Crystal record: H2TaNbS6 (R3)

H2TaNbS6 was modelled from H2TaNbO6 (R3; itself made from LiNbO3 by substitution) by replacing O by S.

How was it computed?
We optimised the atoms and lattice with plane-wave PBE+D3(BJ) in VASP, keeping the symmetry.

Computing times, on virtual CPUs of a shared server
Method | k-points | One run
PBE+D3(BJ) (VASP) | 7×7×7 | 3.4 min on 2 CPUs
LAK (VASP) | 7×7×7 | 5 min on 6 CPUs
One run is the wall time to compute the 10-atom cell from scratch, at fixed geometry with those k-points, plus any analysis of its bands, orbitals and charges, which differs between methods.

A machine-learned potential finds that this structure, once disturbed, distorts and gains at least 150 meV per atom. The density of states is a broadened average over interpolated bands, and can be 20% or more from the value at the Fermi level itself. The formation energy's elemental references include the S8 molecule.

Where are the atoms?
data_H2TaNbS6
_symmetry_space_group_name_H-M 'R3'
_symmetry_Int_Tables_number 146
_cell_length_a 5.771
_cell_length_b 5.771
_cell_length_c 16.706
_cell_angle_alpha 90
_cell_angle_beta 90
_cell_angle_gamma 120
loop_
_atom_site_label
_atom_site_fract_x
_atom_site_fract_y
_atom_site_fract_z
H1 0 0 0.4206
H2 0 0 0.5794
S1 0.0131 0.3479 0.2528
S2 0.0136 0.6661 0.0805
Nb1 0 0 0.1663
Ta1 0 0 0.8337

What does the calculation predict?
Formation energy (eV/atom): PBE+D3(BJ) gives −0.543
Volume per atom (Å³): PBE+D3(BJ) gives 16.06
Density of states at E_F (states/eV per atom): PBE+D3(BJ) gives 0.24

It has no band gap in PBE+D3(BJ), and the states at the Fermi level are mainly S p.